Tetragonal SrLaGe4 from first principles

SrLaGe4 was modelled from SrLaSi4 (I-4m2) by replacing Si by Ge.

How was it computed?
Structure relaxed by r2SCAN in our DFT code. Relaxed separately: PBEsol (our DFT code).

Computing times, on virtual CPUs of a shared AMD EPYC server
Method | k-points | One run
r2SCAN (our DFT code) | 9×9×9 | 97 s on 1 CPU
PBEsol (our DFT code) | 9×9×9 | 54 s on 1 CPU
r2SCAN+D3(BJ) (GPAW) | 9×9×9 | not given
rMS-RPBEl (VASP) | 9×9×9 | not given
HSE06 (our DFT code) | 7×7×7 | 78 s on 6 CPUs
HISS (our DFT code) | 7×7×7 | 86 s on 6 CPUs
One run is the wall time to compute the 6-atom cell from scratch, at fixed geometry with those k-points, plus any analysis of its bands, orbitals and charges, which differs between methods.

The plasma energy is the unscreened one, from the bands' slopes on the Fermi surface, which was sampled on a fine grid of its own, and not on the k-mesh. It is not the plasmon's energy, which is shifted by transitions between bands. Among metals that have been measured, Drude fits to optical data mostly come within 10% of such values for simple and noble metals. They are up to about 40% lower for transition metals and their compounds, and lower still for strongly correlated ones. The mean over directions is a root mean square. The resistivity is only the part that phonons cause in a perfect, ordered crystal, by the Boltzmann equation with harmonic phonons and no thermal expansion. In tests, half of 74 compounds measured 1.1 to 2 times r2SCAN's value, or 1.2 to 2.1 times PBEsol's, in part from their defects. A quarter measured more, carbides often several times as much, and a few about a third less than was computed. With a mean free path under about 3 nm a real metal's resistivity begins to saturate. That is left out, and may be why PBEsol puts titanium's and vanadium's about 25% high. Vanadium's is 60% high in r2SCAN, which makes its coupling too strong. The mean over directions is the inverse of the mean conductivity, and is near a polycrystal's value.

Where are the atoms?
The crystal is tetragonal (I-4m2). Its primitive cell in extended XYZ format, in Å:
6
Lattice="-4.5603 0 0 0 4.5603 0 2.2801 -2.2801 -7.1301" pbc="T T T"
Ge -2.28 2.28 -1.235
Ge 0 0 -5.895
Ge -2.28 0 -4.764
Ge -2.28 0 -2.366
Sr 0 0 0
La 0 2.28 -3.565

What does the calculation predict?
Method | Formation energy (eV/atom) | Volume per atom (Å³) | Resistivity from phonons at 300 K (mean over directions), in μΩ cm | Drude plasma energy (mean over directions), in eV
r2SCAN | −0.647 | 24.71 | 84.7 | 3.55
PBEsol | −0.624 | 23.97 | 87.6 | 3.63

It has no band gap in r2SCAN. It has none in HSE06 or HISS either. Local-orbital vdW-DF2 in the program SIESTA has no result, as it relaxes the crystal to another structure.

What is known of its stability?
At 0 K, r2SCAN finds no imaginary vibration in a supercell of 162 atoms, though the machine-learned potential PET-MAD-S 1.6 finds a vibration that is very soft or unstable.